Relaxed structures: Ag3Zn3In

One point defect at a time was put into Ag3Zn3In: In-on-Zn antisite; Ag vacancy; Zn-on-Ag antisite. The perfect cell has 28 atoms. Its lattice was held, and the atoms relaxed.

Ag3Zn3In (P63/m), relaxed in PBEsol:
{"group": "P6_3/m", "cell": {"a": 7.518, "c": 4.64}, "sites": [["Ag", "6h", 0.0918, 0.6359, 0.75], ["In", "2c", "1/3", "2/3", 0.25], ["Zn", "6h", 0.0402, 0.8168, 0.25]]}

A neutral In-on-Zn antisite in Ag3Zn3In (P63/m), 28-atom cell, relaxed in r2SCAN:
28
Lattice="7.5825 0 0 -3.7913 6.5667 0 0 0 9.3533" pbc="T T T"
Zn 0.995 1.233 1.073
Zn 4.311 5.078 1.081
Ag -0.664 5.945 1.104
Zn 6.065 0.274 1.171
In 3.791 2.174 1.162
Ag -1.036 2.995 1.162
Ag 1.721 4.19 1.153
Ag 4.48 0.575 3.507
Zn -0.613 1.534 3.507
Ag 2.108 2.49 3.507
Ag 4.806 3.515 3.507
In 0.012 4.338 3.507
Zn 2.725 5.338 3.507
In -2.245 6.328 3.507
Zn 6.065 0.274 5.844
Zn 0.995 1.233 5.942
In 3.791 2.174 5.853
Ag -1.036 2.995 5.853
Ag 1.721 4.19 5.862
Zn 4.311 5.078 5.934
Ag -0.664 5.945 5.911
Ag 4.501 0.601 8.184
Zn -0.542 1.469 8.184
Ag 2.103 2.388 8.184
Ag 4.832 3.559 8.184
In 0.013 4.355 8.184
Zn 2.785 5.372 8.184
Zn -2.253 6.294 8.184

A neutral In-on-Zn antisite in Ag3Zn3In (P63/m), 28-atom cell, relaxed in PBEsol:
28
Lattice="7.5177 0 0 -3.7588 6.5105 0 0 0 9.2793" pbc="T T T"
Zn 0.984 1.236 1.068
Ag 1.704 4.144 1.144
Zn 4.286 5.031 1.074
Ag -0.648 5.896 1.102
Zn 6.005 0.265 1.162
In 3.759 2.154 1.154
Ag -1.035 2.979 1.153
Ag 4.432 0.567 3.48
Zn -0.617 1.523 3.48
Ag 2.094 2.472 3.48
Ag 4.772 3.482 3.48
In 0.011 4.301 3.48
Zn 2.704 5.281 3.48
In -2.227 6.279 3.48
Zn 6.005 0.265 5.798
In 3.759 2.154 5.806
Ag -1.035 2.979 5.807
Ag 1.704 4.144 5.816
Zn 0.984 1.236 5.892
Zn 4.286 5.031 5.886
Ag -0.648 5.896 5.858
Ag 4.452 0.593 8.119
Zn -0.547 1.46 8.119
Ag 2.088 2.379 8.119
Ag 4.796 3.521 8.119
In 0.012 4.319 8.119
Zn 2.764 5.317 8.119
Zn -2.222 6.248 8.119

A neutral Ag vacancy in Ag3Zn3In (P63/m), 28-atom cell, relaxed in r2SCAN:
27
Lattice="7.5825 0 0 -3.7913 6.5667 0 0 0 9.3533" pbc="T T T"
Ag -1.019 2.975 1.141
Zn 6.032 0.282 1.188
Zn 1.017 1.2 1.167
Ag 1.719 4.212 1.228
Zn 4.356 5.088 1.221
Ag -0.683 5.976 1.186
In 3.828 2.255 1.292
Ag 4.521 0.516 3.507
Zn -0.55 1.449 3.507
Ag 2.036 2.392 3.507
In -0.233 4.314 3.507
Zn 2.869 5.228 3.507
Zn -2.313 6.278 3.507
In 3.828 2.255 5.723
Zn 6.032 0.282 5.827
Zn 1.017 1.2 5.848
Ag 1.719 4.212 5.787
Zn 4.356 5.088 5.794
Ag -0.683 5.976 5.829
Ag -1.019 2.975 5.874
Ag 4.443 0.651 8.184
Zn -0.528 1.439 8.184
Ag 2.089 2.41 8.184
Ag 4.813 3.598 8.184
In 0.038 4.395 8.184
Zn 2.795 5.398 8.184
Zn -2.228 6.314 8.184

A neutral Ag vacancy in Ag3Zn3In (P63/m), 28-atom cell, relaxed in PBEsol:
27
Lattice="7.5177 0 0 -3.7588 6.5105 0 0 0 9.2793" pbc="T T T"
Ag -1.017 2.956 1.133
Zn 5.973 0.271 1.175
Zn 1.01 1.203 1.155
Ag 1.7 4.164 1.214
Zn 4.329 5.042 1.207
Ag -0.667 5.928 1.175
In 3.797 2.236 1.284
Ag 4.471 0.509 3.48
Zn -0.557 1.436 3.48
Ag 2.017 2.381 3.48
In -0.228 4.277 3.48
Zn 2.849 5.166 3.48
Zn -2.281 6.238 3.48
In 3.797 2.236 5.675
Ag 1.7 4.164 5.746
Zn 5.973 0.271 5.785
Zn 1.01 1.203 5.805
Ag -1.017 2.956 5.826
Zn 4.329 5.042 5.752
Ag -0.667 5.928 5.784
Ag 4.396 0.643 8.119
Zn -0.536 1.432 8.119
Ag 2.075 2.402 8.119
Ag 4.781 3.556 8.119
In 0.034 4.358 8.119
Zn 2.772 5.337 8.119
Zn -2.202 6.267 8.119

A neutral Zn-on-Ag antisite in Ag3Zn3In (P63/m), 28-atom cell, relaxed in r2SCAN:
28
Lattice="7.5825 0 0 -3.7913 6.5667 0 0 0 9.3533" pbc="T T T"
Zn 6.054 0.267 1.173
Zn 0.995 1.191 1.17
In 3.78 2.21 1.17
Ag -1.057 2.995 1.204
Ag 1.693 4.196 1.17
Zn 4.334 5.087 1.175
Ag -0.681 5.983 1.174
Ag 4.518 0.644 3.507
Zn -0.493 1.449 3.507
Ag 2.094 2.386 3.507
Zn 4.829 3.551 3.507
In -0.004 4.395 3.507
Zn 2.807 5.321 3.507
Zn -2.26 6.263 3.507
Zn 6.054 0.267 5.842
Zn 0.995 1.191 5.845
In 3.78 2.21 5.845
Ag -1.057 2.995 5.811
Ag 1.693 4.196 5.845
Zn 4.334 5.087 5.84
Ag -0.681 5.983 5.841
Ag 4.488 0.606 8.184
Zn -0.531 1.469 8.184
Ag 2.063 2.378 8.184
Ag 4.816 3.575 8.184
In -0.01 4.377 8.184
Zn 2.784 5.37 8.184
Zn -2.26 6.29 8.184

A neutral Zn-on-Ag antisite in Ag3Zn3In (P63/m), 28-atom cell, relaxed in PBEsol:
28
Lattice="7.5177 0 0 -3.7588 6.5105 0 0 0 9.2793" pbc="T T T"
Zn 5.991 0.261 1.164
Zn 0.984 1.197 1.159
In 3.745 2.185 1.154
Ag -1.058 2.98 1.197
Ag 1.68 4.149 1.161
Zn 4.306 5.045 1.162
Ag -0.666 5.928 1.168
Ag 4.468 0.634 3.48
Zn -0.496 1.44 3.48
Ag 2.086 2.376 3.48
Zn 4.799 3.505 3.48
In 0.004 4.356 3.48
Zn 2.792 5.265 3.48
Zn -2.228 6.223 3.48
Zn 5.991 0.261 5.795
Zn 0.984 1.197 5.8
In 3.745 2.185 5.806
Ag -1.058 2.98 5.762
Ag 1.68 4.149 5.798
Zn 4.306 5.045 5.798
Ag -0.666 5.928 5.791
Ag 4.434 0.593 8.119
Zn -0.542 1.461 8.119
Ag 2.045 2.37 8.119
Ag 4.782 3.537 8.119
In -0.011 4.337 8.119
Zn 2.762 5.315 8.119
Zn -2.23 6.245 8.119
